Relaxed structures: ScInGa2O6

Hydrostatic pressure was applied to ScInGa2O6. The atoms and the lattice relaxed at each pressure.

ScInGa2O6 (R3), at 3 GPa, relaxed in PBEsol (VASP):
{"group": "R3", "cell": {"a": 5.2, "c": 13.672}, "sites": [["Ga", "3a", 0, 0, 0.1443], ["Ga", "3a", 0, 0, 0.6466], ["In", "3a", 0, 0, 0.8636], ["O", "9b", 0.0173, 0.6388, 0.4132], ["O", "9b", 0.0224, 0.3915, 0.9151], ["Sc", "3a", 0, 0, 0.3606]]}

ScInGa2O6 (R3), at 6 GPa, relaxed in PBEsol (VASP):
{"group": "R3", "cell": {"a": 5.181, "c": 13.561}, "sites": [["Ga", "3a", 0, 0, 0.3532], ["Ga", "3a", 0, 0, 0.8556], ["In", "3a", 0, 0, 0.1355], ["O", "9b", 0.046, 0.6953, 0.9205], ["O", "9b", 0.0589, 0.3556, 0.4185], ["Sc", "3a", 0, 0, 0.6386]]}

ScInGa2O6 (R3), at 12 GPa, relaxed in PBEsol (VASP):
{"group": "R3", "cell": {"a": 5.148, "c": 13.352}, "sites": [["Ga", "3a", 0, 0, 0.3531], ["Ga", "3a", 0, 0, 0.8555], ["In", "3a", 0, 0, 0.1338], ["O", "9b", 0.0475, 0.6969, 0.921], ["O", "9b", 0.0604, 0.3555, 0.4191], ["Sc", "3a", 0, 0, 0.637]]}
